Relaxed structures: Si7CGe6

In Si7CGe6, one Si atom in 14 (site 3 of 3) was replaced by B, Al or Ga. All runs used one cell of 28 atoms, in which the atoms and the lattice relaxed.

Si7CGe6 (R3), relaxed in LDA (CP2K):
{"group": "R3", "cell": {"a": 9.903, "c": 9.195}, "sites": [["C", "3a", 0, 0, 0.7524], ["Ge", "9b", 0.0539, 0.813, 0.4282], ["Ge", "9b", 0.1459, 0.425, 0.7382], ["Si", "3a", 0, 0, 0.9621], ["Si", "9b", 0.0359, 0.8348, 0.6845], ["Si", "9b", 0.1493, 0.4296, 0.9942]]}

B substituting for Si (site 3 of 3) in Si7CGe6 (R3), 1 in 14, relaxed in r2SCAN (VASP):
28
Lattice="4.9542 -2.8645 6.1559 -4.9518 -2.8607 6.1557 0.0021 -5.7295 -6.1578" pbc="T T T"
Ge 1.236 -7.402 -2.285
Ge -1.961 -6.35 -2.295
Ge 0.679 -3.641 -2.192
Si 1.157 -7.151 0.113
Si -1.793 -6.047 0.101
Si 0.613 -3.966 0.182
Ge 3.482 -6.986 0.646
Ge -2.836 -8.122 0.679
C 0.007 -5.725 0.794
Ge -0.655 -2.062 0.919
Si -0.023 -5.69 2.734
Si -2.889 -8.19 3.041
Si 3.533 -7.055 3.012
B -0.654 -2.039 3.022
Si -3.74 -4.255 3.238
Si 3.095 -3.161 3.235
Si 0.685 -9.735 3.262
Ge -0.659 -7.799 3.74
Ge -1.386 -3.904 3.674
Ge 2.136 -5.294 3.757
Si -1.424 -4.116 6.048
Si -0.65 -7.751 6.092
Si 2.133 -5.259 6.131
Ge 1.475 -7.345 7.018
Ge -2.12 -6.162 7.018
Ge 0.662 -3.659 7.051
C -0.022 -5.734 10.041
Si -0.017 -5.763 11.994

B substituting for Si (site 3 of 3) in Si7CGe6 (R3), 1 in 14, relaxed in PBEsol (GPAW):
28
Lattice="4.9585 -2.8645 6.1644 -4.9559 -2.8618 6.1636 0.0011 -5.7376 -6.1693" pbc="T T T"
Ge 1.226 -7.419 -2.286
Ge -1.954 -6.371 -2.298
Ge 0.678 -3.643 -2.192
Si 1.146 -7.155 0.115
Si -1.784 -6.045 0.1
Si 0.611 -3.978 0.186
Ge 3.48 -6.995 0.633
Ge -2.842 -8.124 0.669
C 0.008 -5.73 0.795
Ge -0.651 -2.064 0.926
Si -0.029 -5.691 2.727
Si -2.895 -8.203 3.041
Si 3.533 -7.067 3.008
B -0.65 -2.04 3.021
Si 3.102 -3.152 3.248
Si 0.692 -9.757 3.28
Si -3.75 -4.252 3.251
Ge -0.654 -7.808 3.732
Ge 2.134 -5.294 3.75
Ge -1.387 -3.898 3.665
Si -1.426 -4.12 6.046
Si -0.645 -7.752 6.093
Si 2.137 -5.253 6.132
Ge 1.483 -7.347 7.034
Ge -2.125 -6.166 7.033
Ge 0.66 -3.657 7.075
C -0.027 -5.738 10.057
Si -0.018 -5.771 12.003

B substituting for Si (site 3 of 3) in Si7CGe6 (R3), 1 in 14, relaxed in LDA (CP2K):
28
Lattice="4.8958 -2.8298 6.0852 -4.8951 -2.8276 6.0856 0.0015 -5.6658 -6.0893" pbc="T T T"
Ge 1.211 -7.322 -2.26
Ge -1.934 -6.286 -2.272
Ge 0.67 -3.599 -2.168
Si 1.14 -7.07 0.11
Si -1.771 -5.976 0.096
Si 0.604 -3.922 0.18
Ge 3.44 -6.906 0.632
Ge -2.804 -8.028 0.668
C 0.007 -5.66 0.784
Ge -0.646 -2.04 0.916
Si -0.027 -5.622 2.702
Si -2.859 -8.101 3.006
Si 3.489 -6.977 2.974
B -0.647 -2.016 2.986
Si 0.679 -9.627 3.231
Si -3.697 -4.206 3.205
Si 3.057 -3.119 3.2
Ge -1.368 -3.851 3.627
Ge -0.651 -7.711 3.692
Ge 2.11 -5.231 3.709
Si -0.643 -7.659 6.018
Si -1.407 -4.069 5.974
Si 2.109 -5.195 6.058
Ge 1.458 -7.259 6.939
Ge -2.098 -6.089 6.937
Ge 0.654 -3.615 6.976
C -0.026 -5.668 9.927
Si -0.019 -5.7 11.858

Al substituting for Si (site 3 of 3) in Si7CGe6 (R3), 1 in 14, relaxed in r2SCAN (VASP):
28
Lattice="5.0236 -2.8902 6.237 -5.0268 -2.8985 6.2357 -0.0056 -5.7621 -6.224" pbc="T T T"
Ge 1.513 -7.4 -2.199
Ge -2.2 -6.213 -2.182
Ge 0.662 -3.706 -2.228
Si 1.204 -7.191 0.176
Si -1.859 -6.082 0.181
Si 0.64 -4.02 0.155
Ge -0.683 -2.066 0.622
Ge -2.879 -8.203 0.688
Ge 3.543 -7.035 0.706
C -0.014 -5.764 0.804
Si -0.004 -5.767 2.761
Al -0.646 -2.047 3.036
Si -2.907 -8.221 3.071
Si 3.558 -7.077 3.088
Si 0.644 -9.795 3.284
Si -3.831 -4.341 3.292
Si 3.206 -3.192 3.299
Ge -0.683 -7.852 3.8
Ge 2.138 -5.297 3.79
Ge -1.509 -4.184 3.822
Si -0.666 -7.83 6.192
Si 2.115 -5.323 6.164
Si -1.458 -4.207 6.186
Ge 1.47 -7.392 7.142
Ge 0.671 -3.692 7.117
Ge -2.166 -6.252 7.15
C 0.017 -5.779 10.145
Si 0.002 -5.792 12.094

Al substituting for Si (site 3 of 3) in Si7CGe6 (R3), 1 in 14, relaxed in PBEsol (GPAW):
28
Lattice="5.0256 -2.8939 6.2515 -5.0255 -2.8983 6.2494 -0.0039 -5.773 -6.2415" pbc="T T T"
Ge 1.52 -7.41 -2.191
Ge -2.195 -6.224 -2.175
Ge 0.665 -3.709 -2.223
Si 1.194 -7.196 0.186
Si -1.851 -6.08 0.192
Si 0.644 -4.04 0.163
Ge -0.678 -2.074 0.608
Ge -2.877 -8.211 0.673
Ge 3.546 -7.052 0.698
C -0.012 -5.774 0.806
Si -0.004 -5.779 2.754
Al -0.643 -2.04 3.033
Si -2.911 -8.228 3.065
Si 3.56 -7.089 3.088
Si 0.651 -9.819 3.293
Si -3.841 -4.339 3.308
Si 3.217 -3.187 3.316
Ge -0.674 -7.868 3.797
Ge 2.139 -5.299 3.784
Ge -1.503 -4.193 3.817
Si -0.661 -7.838 6.198
Si 2.11 -5.326 6.167
Si -1.457 -4.215 6.192
Ge 0.672 -3.692 7.142
Ge 1.475 -7.397 7.17
Ge -2.164 -6.26 7.178
C 0.024 -5.782 10.168
Si 0.005 -5.795 12.108

Al substituting for Si (site 3 of 3) in Si7CGe6 (R3), 1 in 14, relaxed in LDA (CP2K):
28
Lattice="4.9669 -2.8566 6.1693 -4.9699 -2.8656 6.1676 -0.0063 -5.695 -6.1557" pbc="T T T"
Ge 1.492 -7.315 -2.169
Ge -2.176 -6.144 -2.151
Ge 0.654 -3.663 -2.2
Si 1.186 -7.106 0.18
Si -1.836 -6.009 0.186
Si 0.635 -3.978 0.156
Ge -0.676 -2.044 0.61
Ge -2.848 -8.108 0.678
Ge 3.501 -6.954 0.696
C -0.014 -5.697 0.796
Si -0.003 -5.699 2.729
Si -2.875 -8.126 3.036
Al -0.635 -2.019 2.995
Si 3.519 -7 3.052
Si 0.638 -9.685 3.249
Si -3.792 -4.292 3.26
Si 3.172 -3.152 3.267
Ge 2.114 -5.235 3.744
Ge -0.673 -7.76 3.755
Ge -1.492 -4.131 3.776
Si -0.658 -7.738 6.122
Si 2.086 -5.261 6.093
Si -1.441 -4.161 6.116
Ge 0.663 -3.648 7.042
Ge 1.453 -7.307 7.069
Ge -2.142 -6.18 7.078
C 0.018 -5.712 10.034
Si 0.002 -5.725 11.959

Ga substituting for Si (site 3 of 3) in Si7CGe6 (R3), 1 in 14, relaxed in r2SCAN (VASP):
28
Lattice="5.0199 -2.8892 6.2306 -5.0225 -2.8969 6.2291 -0.0053 -5.7595 -6.2174" pbc="T T T"
Ge 1.493 -7.393 -2.202
Ge -2.184 -6.222 -2.193
Ge 0.662 -3.7 -2.226
Si 1.2 -7.189 0.174
Si -1.854 -6.081 0.175
Si 0.64 -4.019 0.156
Ge -0.681 -2.073 0.638
Ge -2.876 -8.198 0.687
Ge 3.538 -7.032 0.701
C -0.012 -5.762 0.805
Si -0.005 -5.761 2.76
Ga -0.641 -2.051 3.029
Si -2.904 -8.216 3.069
Si 3.557 -7.074 3.081
Si 0.645 -9.791 3.284
Si -3.827 -4.334 3.288
Si 3.197 -3.191 3.294
Ge -0.68 -7.848 3.797
Ge 2.138 -5.297 3.79
Ge -1.502 -4.167 3.815
Si -0.665 -7.826 6.186
Si 2.114 -5.32 6.163
Si -1.455 -4.202 6.18
Ge 1.471 -7.391 7.132
Ge -2.164 -6.248 7.14
Ge 0.67 -3.691 7.113
C 0.012 -5.777 10.137
Si 0.001 -5.791 12.087

Ga substituting for Si (site 3 of 3) in Si7CGe6 (R3), 1 in 14, relaxed in PBEsol (GPAW):
28
Lattice="5.0231 -2.8933 6.2453 -5.0228 -2.8974 6.2431 -0.0037 -5.7708 -6.2349" pbc="T T T"
Ge 1.502 -7.404 -2.194
Ge -2.182 -6.232 -2.186
Ge 0.665 -3.705 -2.223
Si 1.191 -7.195 0.184
Si -1.847 -6.08 0.185
Si 0.645 -4.04 0.163
Ge -0.675 -2.08 0.623
Ge -2.875 -8.207 0.673
Ge 3.541 -7.05 0.693
C -0.011 -5.772 0.807
Si -0.005 -5.773 2.754
Ga -0.639 -2.045 3.027
Si -2.908 -8.223 3.063
Si 3.558 -7.087 3.082
Si 0.651 -9.816 3.294
Si -3.837 -4.334 3.304
Si 3.208 -3.186 3.313
Ge -0.672 -7.864 3.796
Ge 2.138 -5.299 3.784
Ge -1.499 -4.179 3.811
Si -0.66 -7.835 6.193
Si 2.111 -5.325 6.167
Si -1.455 -4.212 6.186
Ge 0.672 -3.691 7.138
Ge 1.476 -7.398 7.161
Ge -2.163 -6.258 7.17
C 0.019 -5.781 10.161
Si 0.004 -5.796 12.102

Ga substituting for Si (site 3 of 3) in Si7CGe6 (R3), 1 in 14, relaxed in LDA (CP2K):
28
Lattice="4.9624 -2.8558 6.1627 -4.9647 -2.8641 6.1607 -0.006 -5.6937 -6.1495" pbc="T T T"
Ge 1.471 -7.309 -2.173
Ge -2.158 -6.155 -2.165
Ge 0.655 -3.658 -2.199
Si 1.181 -7.106 0.176
Si -1.831 -6.009 0.177
Si 0.635 -3.976 0.156
Ge -0.673 -2.05 0.627
Ge -2.844 -8.104 0.676
Ge 3.495 -6.952 0.69
C -0.013 -5.695 0.797
Si -0.005 -5.695 2.728
Si -2.871 -8.123 3.033
Si 3.516 -6.998 3.045
Ga -0.632 -2.025 2.989
Si 0.64 -9.682 3.25
Si -3.787 -4.285 3.256
Si 3.162 -3.151 3.263
Ge 2.113 -5.235 3.744
Ge -0.67 -7.757 3.753
Ge -1.485 -4.115 3.768
Si -0.657 -7.735 6.116
Si 2.087 -5.259 6.092
Si -1.438 -4.157 6.109
Ge 0.663 -3.647 7.038
Ge 1.454 -7.306 7.059
Ge -2.14 -6.177 7.067
C 0.013 -5.71 10.026
Si 0.001 -5.725 11.952
